Relaxed structures: ZrNb2Mo2

The outermost plane of Mo on both faces of a (001) film of ZrNb2Mo2 was replaced by Cr, Ta or W. The film has 20 atoms in its cell. They relaxed, at the in-plane lattice that an earlier step gave it.

A (001) film of ZrNb2Mo2, about 9 Å thick (on the ordered crystal's own axes), relaxed in PBEsol:
20
Lattice="11.5169 0 0 -0.4563 3.2098 0 0 0 19.9878" pbc="T T F"
Zr 3.27 0.465 6.463
Nb 5.682 2.445 6.549
Mo 7.912 1.125 6.633
Mo 0.722 1.74 6.627
Nb 9.921 3.048 6.661
Mo 3.137 2.083 8.682
Nb 1.093 0.155 8.81
Nb 5.572 0.792 8.774
Mo 10.201 1.45 8.874
Zr 7.704 2.733 8.943
Zr 3.357 0.477 11.045
Mo 0.859 1.76 11.114
Nb 5.488 2.418 11.214
Nb 9.967 3.054 11.178
Mo 7.923 1.126 11.306
Nb 1.14 0.162 13.327
Nb 5.379 0.765 13.439
Mo 10.338 1.47 13.361
Mo 3.149 2.085 13.355
Zr 7.791 2.745 13.525

A (001) film of ZrNb2Mo2, about 9 Å thick (on the ordered crystal's own axes), with Cr for the outermost Mo, spin-polarized, relaxed in PBEsol:
20
Lattice="11.5169 0 0 -0.4563 3.2098 0 0 0 20.0618" pbc="T T F"
Zr 3.376 0.48 6.503
Nb 5.827 2.466 6.635
Cr 0.656 1.731 6.761
Nb 9.716 3.019 6.772
Cr 7.936 1.128 6.881
Mo 3.134 2.083 8.633
Nb 1.074 0.153 8.821
Nb 5.569 0.792 8.799
Mo 10.178 1.447 8.932
Zr 7.7 2.732 9.069
Zr 3.361 0.478 10.993
Mo 0.882 1.763 11.13
Nb 9.987 3.057 11.24
Nb 5.492 2.418 11.263
Mo 7.926 1.127 11.429
Cr 3.124 2.082 13.181
Nb 1.344 0.191 13.29
Cr 10.404 1.479 13.301
Nb 5.234 0.744 13.426
Zr 7.685 2.73 13.558

A (001) film of ZrNb2Mo2, about 9 Å thick (on the ordered crystal's own axes), with Ta for the outermost Mo, relaxed in PBEsol:
20
Lattice="11.5169 0 0 -0.4563 3.2098 0 0 0 20.0618" pbc="T T F"
Zr 3.375 0.48 6.489
Ta 7.937 1.128 6.564
Ta 0.755 1.745 6.577
Nb 5.577 2.43 6.591
Nb 9.91 3.046 6.639
Mo 3.126 2.082 8.737
Nb 5.56 0.791 8.839
Nb 1.096 0.156 8.864
Mo 10.217 1.453 8.882
Zr 7.719 2.735 8.979
Zr 3.342 0.475 11.083
Mo 0.843 1.757 11.18
Nb 5.5 2.419 11.223
Nb 9.964 3.054 11.198
Mo 7.935 1.128 11.325
Nb 1.151 0.164 13.423
Nb 5.483 0.78 13.471
Ta 10.306 1.465 13.484
Ta 3.123 2.081 13.498
Zr 7.686 2.73 13.573

A (001) film of ZrNb2Mo2, about 9 Å thick (on the ordered crystal's own axes), with W for the outermost Mo, relaxed in PBEsol:
20
Lattice="11.5169 0 0 -0.4563 3.2098 0 0 0 20.0618" pbc="T T F"
Zr 3.259 0.463 6.478
Nb 5.667 2.443 6.589
W 7.936 1.128 6.679
W 0.724 1.74 6.677
Nb 9.902 3.045 6.651
Mo 3.125 2.082 8.705
Nb 5.58 0.793 8.808
Nb 1.086 0.154 8.851
Mo 10.198 1.45 8.908
Zr 7.707 2.733 8.996
Zr 3.354 0.477 11.066
Mo 0.862 1.76 11.153
Nb 9.974 3.055 11.211
Nb 5.481 2.417 11.253
Mo 7.936 1.128 11.356
Nb 1.159 0.165 13.411
W 10.337 1.47 13.385
W 3.125 2.082 13.383
Nb 5.393 0.767 13.473
Zr 7.801 2.746 13.584
